Relaxed structures: CrPt4Ni3

In CrPt4Ni3, one Ni atom in 12 (next to 4 Ni and 8 Pt) was replaced by Li or Au. All runs used one cell of 32 atoms, in which the atoms and the lattice relaxed.

CrPt4Ni3 (C2/m), spin-polarized, relaxed in r2SCAN:
{"group": "C2/m", "cell": {"a": 5.407, "b": 5.408, "c": 7.811, "beta": 110.24}, "sites": [["Cr", "2a", 0, 0, 0], ["Ni", "2b", 0, 0.5, 0], ["Ni", "4i", 0.2484, 0.5, 0.4966], ["Pt", "8j", 0.124, 0.25, 0.7481]]}

CrPt4Ni3 (started in C2/m), spin-polarized, relaxed in PBEsol (doubtful: it relaxed to a cell whose proportions differ from the given one's by over 8%):
{"group": "I4/mmm", "cell": {"a": 3.788, "c": 14.468}, "sites": [["Cr", "2a", 0, 0, 0], ["Ni", "2b", 0, 0, 0.5], ["Ni", "4e", 0, 0, 0.2517], ["Pt", "8g", 0, 0.5, 0.1245]]}

Li substituting for Ni (next to 4 Ni and 8 Pt) in CrPt4Ni3 (C2/m), 1 in 12, spin-polarized, relaxed in r2SCAN:
32
Lattice="0 -7.6633 -0.0012 7.6633 0 0.0012 -1.9147 -1.9147 7.3008" pbc="T T T"
Ni 5.745 -5.747 0.013
Cr 3.834 -3.829 0.014
Ni 1.916 -1.919 0.013
Pt 1.916 -7.66 1.824
Pt 5.749 -7.668 1.839
Pt 0.004 -5.747 1.824
Pt 5.745 -3.832 1.831
Pt -0.004 -1.914 1.839
Pt 3.831 -1.918 1.831
Pt 3.829 -5.753 1.853
Pt 1.91 -3.834 1.853
Ni 1.897 -5.767 3.635
Ni 5.759 -5.769 3.629
Ni 1.894 -1.904 3.629
Ni 5.772 -1.891 3.622
Ni 0.005 -7.658 3.673
Ni 3.831 -7.666 3.677
Ni -0.003 -3.833 3.677
Li 3.833 -3.831 3.669
Pt 5.757 -3.826 5.449
Pt 3.837 -1.907 5.449
Pt 1.918 -7.661 5.458
Pt 5.748 -7.661 5.471
Pt 0.002 -5.745 5.458
Pt 3.834 -5.749 5.473
Pt 1.915 -3.83 5.473
Pt 0.002 -1.916 5.471
Ni 0.004 -7.659 7.294
Cr -1.915 -5.742 7.298
Ni 3.832 -3.831 7.28
Cr 1.922 -1.915 7.3
Cr 5.744 -1.919 7.299

Li substituting for Ni (next to 4 Ni and 8 Pt) in CrPt4Ni3 (C2/m), 1 in 12, spin-polarized, relaxed in PBEsol (doubtful: it relaxed to a cell whose proportions differ from the given one's by over 8%):
32
Lattice="0.0004 -7.5891 -0.0001 7.5891 -0.0004 0.0001 -1.8971 -1.8971 7.2093" pbc="T T T"
Ni 5.692 -5.693 0.013
Cr 3.798 -3.792 0.017
Ni 1.897 -1.897 0.013
Cr 7.586 -0.004 0
Pt 1.9 -7.589 1.797
Pt 5.691 -7.59 1.796
Pt 0.001 -5.69 1.797
Pt 3.795 -5.693 1.801
Pt 1.897 -3.795 1.801
Pt 5.692 -3.794 1.801
Pt -0.001 -1.899 1.796
Pt 3.796 -1.897 1.801
Ni 0.002 -7.587 3.626
Ni 3.792 -7.587 3.625
Ni 1.881 -5.708 3.586
Ni 5.71 -5.709 3.583
Ni 0.003 -3.797 3.625
Li 3.793 -3.797 3.623
Ni 1.881 -1.88 3.583
Ni 5.709 -1.881 3.579
Pt 1.899 -7.589 5.416
Pt 5.691 -7.591 5.41
Pt 0.001 -5.691 5.416
Pt 3.795 -5.696 5.414
Pt 1.893 -3.795 5.414
Pt 5.696 -3.793 5.406
Pt -0.002 -1.899 5.41
Pt 3.796 -1.894 5.406
Ni 0 -7.59 7.208
Cr 5.689 -5.688 7.197
Ni 3.795 -3.794 7.196
Cr 1.902 -1.901 7.197

Au substituting for Ni (next to 4 Ni and 8 Pt) in CrPt4Ni3 (C2/m), 1 in 12, spin-polarized, relaxed in r2SCAN:
32
Lattice="-0.0029 -7.6689 -0.001 7.6689 0.0029 0.001 -1.917 -1.917 7.42" pbc="T T T"
Cr 0.007 -7.66 0.014
Cr 3.823 -7.66 0.003
Ni 5.755 -5.753 0.001
Cr 0.006 -3.843 0.003
Ni 1.913 -1.911 0.001
Ni 5.756 -1.91 0.002
Pt 3.826 -5.781 1.798
Pt 1.885 -3.84 1.798
Pt 5.784 -3.829 1.796
Pt 3.837 -1.882 1.796
Pt 1.904 -7.67 1.859
Pt 5.752 -7.668 1.871
Pt -0.004 -5.762 1.859
Pt -0.002 -1.914 1.871
Ni -0.004 -7.67 3.735
Ni 3.833 -7.666 3.741
Ni 1.877 -5.789 3.686
Ni 5.784 -5.788 3.682
Ni 0 -3.833 3.741
Au 3.839 -3.827 3.719
Ni 1.878 -1.882 3.682
Ni 5.794 -1.872 3.686
Pt 1.911 -7.665 5.542
Pt 0.001 -5.755 5.542
Pt 5.761 -7.667 5.574
Pt 3.835 -5.78 5.611
Pt 1.886 -3.831 5.611
Pt 5.777 -3.831 5.632
Pt -0.001 -1.905 5.574
Pt 3.835 -1.889 5.632
Ni -0.005 -7.671 7.408
Cr 1.905 -5.761 7.41

Au substituting for Ni (next to 4 Ni and 8 Pt) in CrPt4Ni3 (C2/m), 1 in 12, spin-polarized, relaxed in PBEsol (doubtful: it relaxed to a cell whose proportions differ from the given one's by over 8%):
32
Lattice="0.0001 -7.5971 -0.0007 7.5971 -0.0001 0.0007 -1.8986 -1.8986 7.3211" pbc="T T T"
Cr 0.011 -7.586 0.008
Ni 5.709 -5.708 0.008
Cr 3.787 -3.811 0.002
Ni 1.889 -1.888 0.008
Pt 1.892 -7.595 1.826
Pt 5.705 -7.596 1.818
Pt 0.002 -5.705 1.826
Pt 3.796 -5.733 1.769
Pt 1.864 -3.801 1.769
Pt 5.734 -3.799 1.76
Pt 0.001 -1.892 1.818
Pt 3.798 -1.863 1.76
Ni 1.874 -5.723 3.633
Ni 5.723 -5.724 3.633
Ni 1.873 -1.874 3.633
Ni 5.725 -1.872 3.63
Ni -0.003 -7.6 3.683
Ni 3.802 -7.6 3.689
Ni -0.003 -3.795 3.689
Au 3.803 -3.794 3.673
Pt 1.893 -7.596 5.495
Pt 5.705 -7.597 5.499
Pt 0.002 -5.704 5.495
Pt 0.001 -1.892 5.499
Pt 3.797 -5.731 5.56
Pt 1.866 -3.8 5.56
Pt 5.732 -3.799 5.563
Pt 3.799 -1.865 5.563
Cr 1.888 -9.484 7.317
Ni -0.009 -7.607 7.311
Cr -1.887 -5.709 7.317
Ni 3.81 -3.787 7.32

Au substituting for Ni (next to 4 Ni and 8 Pt) in CrPt4Ni3 (C2/m), 1 in 12, spin-polarized, relaxed in HSE06:
32
Lattice="-0.0049 -7.8388 0.0028 7.8388 0.0049 -0.0028 -1.9636 -1.9636 7.3414" pbc="T T T"
Cr 0.003 -7.83 0.018
Cr 3.909 -7.831 0.003
Cr 0.003 -3.925 0.003
Ni 5.878 -1.956 0.01
Pt 3.917 -5.898 1.775
Pt 1.936 -3.917 1.775
Pt 5.902 -3.918 1.777
Pt 3.916 -1.931 1.777
Pt 1.947 -7.835 1.856
Pt 5.875 -7.837 1.854
Pt -0.001 -5.887 1.856
Pt -0.003 -1.959 1.854
Ni 5.892 -1.942 3.642
Ni -0.009 -7.843 3.684
Ni 3.912 -7.842 3.697
Ni 1.938 -5.895 3.665
Ni 5.893 -5.899 3.653
Ni -0.008 -3.922 3.697
Au 3.925 -3.909 3.672
Ni 1.935 -1.941 3.653
Pt 1.94 -7.84 5.493
Pt 5.893 -7.84 5.513
Pt -0.006 -5.894 5.493
Pt 3.917 -5.904 5.532
Pt 1.93 -3.917 5.532
Pt -0.006 -1.941 5.513
Pt 5.891 -3.92 5.568
Pt 3.913 -1.943 5.568
Ni -0.01 -7.844 7.342
Ni 3.923 -7.846 7.339
Cr 1.947 -5.887 7.316
Ni -0.012 -3.911 7.339
